Computed properties of Cd3Hg2S4Te (R3m)

Cd3Hg2S4Te was modelled from Cd3Zn2S4Te (R3m; itself made from CdS by substitution) by replacing Zn by Hg.

We optimised the atoms and lattice with plane-wave r2SCAN in our DFT code, keeping the symmetry. For comparison we relaxed it with PBEsol (our DFT code).

Computing times, on virtual CPUs of a shared AMD EPYC server
Method | k-points | One run
r2SCAN (our DFT code) | 7×7×7 | 1.9 min on 2 CPUs
PBEsol (our DFT code) | 7×7×7 | 2 min on 1 CPU
HSE06 (VASP) | 4×4×4 | not given
One run is the wall time to compute the 10-atom cell from scratch, at fixed geometry with those k-points, plus any analysis of its bands, orbitals and charges, which differs between methods. Semilocal runs correct the energies, forces and stresses of HSE06 (VASP) for a coarse k-mesh, and a single run's time leaves them out.

The formation energy's elemental references include the S8 molecule. For the thermal conductivity, force constants were fitted to randomly displaced supercells, with k-meshes of their own, for the phonons' Boltzmann equation with three-phonon, four-phonon and isotope scattering. The crystal is perfect, ordered and at its 0 K volume, and conduction and scattering by electrons are left out. With PBEsol, half of about 90 measured crystals came within a fifth and nine in ten within a factor of 1.7, not counting the softest and most anharmonic, for which no value is given. Heat that tunnels between modes is added, by Wigner's formula. Where a gap was too narrow for Born charges, long-range dipole forces are left out, which in tests changed a value by up to about 10%. A random alloy can conduct several times less than an ordered one, and tens of times less if its masses differ widely.

Property | Method and value
Formation energy (eV/atom) | r2SCAN gives −0.535, PBEsol gives −0.414
Volume per atom (Å³) | r2SCAN gives 27.39, PBEsol gives 26.64
Mean lattice thermal conductivity at 300 K (W/(m K)) | PBEsol gives 1.03
Bulk modulus (GPa) | PBEsol gives 55

It has no band gap in r2SCAN. It has none in HSE06 either.

At 0 K, r2SCAN finds a vibration that is very soft or unstable, though PBEsol finds no imaginary vibration at the zone centre.

The crystal is trigonal (R3m). Its primitive cell in POSCAR format:
Cd3Hg2S4Te
1.0
-4.2568 0 0
2.1284 -3.6865 0
2.1284 1.2288 17.457
S Hg Cd Te
4 2 3 1
Direct
0.098 0.049 0.1471
0.8916 0.4458 0.3375
0.5086 0.2543 0.7629
0.3047 0.6523 0.957
0.4122 0.2061 0.6184
0.206 0.603 0.809
0.0004 0.0002 0.0005
0.794 0.397 0.1909
0.5879 0.794 0.3819
0.6965 0.8483 0.5448